Relaxed structures: SrAg2GeS2Se2

In SrAg2GeS2Se2, every Ag atom was replaced by Li, Cu or Au. Each began in the structure of SrAg2GeS2Se2, and the atoms and the lattice relaxed within its symmetry.

SrAg2GeS2Se2 (C2), relaxed in r2SCAN+rVV10:
{"group": "C2", "cell": {"a": 10.371, "b": 6.943, "c": 7.027, "beta": 131.69}, "sites": [["Ag", "4c", 0.1941, 0.9954, 0.6783], ["Ge", "2b", 0, 0.4903, 0.5], ["S", "4c", 0.1678, 0.3085, 0.482], ["Se", "4c", 0.1647, 0.691, 0.8623], ["Sr", "2a", 0, 0.0053, 0]]}

SrLi2GeS2Se2 (C2), relaxed in r2SCAN+rVV10:
{"group": "C2", "cell": {"a": 10.306, "b": 6.708, "c": 6.711, "beta": 129.75}, "sites": [["Ge", "2b", 0, 0.4864, 0.5], ["Li", "4c", 0.2496, 0.5007, 0.2657], ["S", "4c", 0.1636, 0.2995, 0.4685], ["Se", "4c", 0.164, 0.6955, 0.8643], ["Sr", "2a", 0, 0.0077, 0]]}

SrLi2GeS2Se2 (C2), relaxed in HSE06:
{"group": "C2", "cell": {"a": 10.392, "b": 6.708, "c": 6.711, "beta": 129.22}, "sites": [["Ge", "2b", 0, 0.4863, 0.5], ["Li", "4c", 0.2495, 0.5011, 0.2665], ["S", "4c", 0.162, 0.2999, 0.4673], ["Se", "4c", 0.1633, 0.6943, 0.8624], ["Sr", "2a", 0, 0.0087, 0]]}

SrCu2GeS2Se2 (C2), relaxed in PBEsol:
{"group": "C2", "cell": {"a": 10.363, "b": 6.23, "c": 7.37, "beta": 133.62}, "sites": [["Cu", "4c", 0.1672, 0.9426, 0.572], ["Ge", "2b", 0, 0.5014, 0.5], ["S", "4c", 0.1811, 0.2861, 0.5129], ["Se", "4c", 0.1658, 0.7462, 0.8452], ["Sr", "2a", 0, 0.0342, 0]]}

SrCu2GeS2Se2 (C2), relaxed in r2SCAN+rVV10:
{"group": "C2", "cell": {"a": 10.462, "b": 6.284, "c": 7.312, "beta": 132.7}, "sites": [["Cu", "4c", 0.1947, 0.9559, 0.6105], ["Ge", "2b", 0, 0.5026, 0.5], ["S", "4c", 0.171, 0.2897, 0.497], ["Se", "4c", 0.1688, 0.7366, 0.8454], ["Sr", "2a", 0, 0.0183, 0]]}

SrCu2GeS2Se2 (C2), relaxed in HSE06:
{"group": "C2", "cell": {"a": 10.526, "b": 6.353, "c": 7.428, "beta": 132.36}, "sites": [["Cu", "4c", 0.1941, 0.9605, 0.6124], ["Ge", "2b", 0, 0.503, 0.5], ["S", "4c", 0.1708, 0.2949, 0.4991], ["Se", "4c", 0.1681, 0.7312, 0.8395], ["Sr", "2a", 0, 0.0093, 0]]}

SrAu2GeS2Se2 (C2), relaxed in PBEsol (doubtful: two programs disagree under PBEsol):
{"group": "C2", "cell": {"a": 10.758, "b": 6.479, "c": 7.598, "beta": 131.45}, "sites": [["Au", "4c", 0.0045, 0.4907, 0.3127], ["Ge", "2b", 0, 0.0039, 0.5], ["S", "4c", 0.1662, 0.1965, 0.4838], ["Se", "4c", 0.1701, 0.7974, 0.8498], ["Sr", "2a", 0, 0.0415, 0]]}

SrAu2GeS2Se2 (C2), relaxed in r2SCAN+rVV10:
{"group": "C2", "cell": {"a": 10.841, "b": 6.499, "c": 7.575, "beta": 130.85}, "sites": [["Au", "4c", 0.0055, 0.4903, 0.3113], ["Ge", "2b", 0, 0.003, 0.5], ["S", "4c", 0.1644, 0.1956, 0.4854], ["Se", "4c", 0.1659, 0.7972, 0.8455], ["Sr", "2a", 0, 0.0455, 0]]}

SrAu2GeS2Se2 (C2), relaxed in HSE06:
{"group": "C2", "cell": {"a": 11.038, "b": 6.513, "c": 7.686, "beta": 129.01}, "sites": [["Au", "4c", 0.0015, 0.4896, 0.3076], ["Ge", "2b", 0, 0.0016, 0.5], ["S", "4c", 0.1516, 0.1937, 0.4656], ["Se", "4c", 0.1585, 0.799, 0.8334], ["Sr", "2a", 0, 0.0485, 0]]}

SrAu2GeS2Se2 (C2), held on the lattice of SrAg2GeS2Se2, relaxed in r2SCAN:
{"group": "C2", "cell": {"a": 10.478, "b": 6.946, "c": 7.125, "beta": 131.69}, "sites": [["Au", "4c", 0.18, 0.0026, 0.668], ["Ge", "2b", 0, 0.4895, 0.5], ["S", "4c", 0.1707, 0.3006, 0.4951], ["Se", "4c", 0.1737, 0.7001, 0.8525], ["Sr", "2a", 0, 0.9894, 0]]}

SrAu2GeS2Se2 (C2), held on the lattice of SrAg2GeS2Se2, relaxed in PBEsol:
{"group": "C2", "cell": {"a": 10.356, "b": 6.869, "c": 6.96, "beta": 131.43}, "sites": [["Au", "4c", 0.1799, 0.0004, 0.6628], ["Ge", "2b", 0, 0.4896, 0.5], ["S", "4c", 0.1708, 0.3005, 0.4863], ["Se", "4c", 0.1761, 0.7004, 0.8628], ["Sr", "2a", 0, 0.9932, 0]]}

SrAu2GeS2Se2 (C2), held on the lattice of SrAg2GeS2Se2, relaxed in r2SCAN+rVV10:
{"group": "C2", "cell": {"a": 10.371, "b": 6.942, "c": 7.028, "beta": 131.69}, "sites": [["Au", "4c", 0.1811, 0.0015, 0.6674], ["Ge", "2b", 0, 0.4893, 0.5], ["S", "4c", 0.1697, 0.3004, 0.4899], ["Se", "4c", 0.1734, 0.6999, 0.8563], ["Sr", "2a", 0, 0.9926, 0]]}

SrAu2GeS2Se2 (C2), held on the lattice of SrAg2GeS2Se2, relaxed in HSE06:
{"group": "C2", "cell": {"a": 10.531, "b": 6.943, "c": 7.231, "beta": 132.09}, "sites": [["Au", "4c", 0.1822, 0.0035, 0.6716], ["Ge", "2b", 0, 0.4904, 0.5], ["S", "4c", 0.1723, 0.3018, 0.5015], ["Se", "4c", 0.1747, 0.7003, 0.8492], ["Sr", "2a", 0, 0.9838, 0]]}
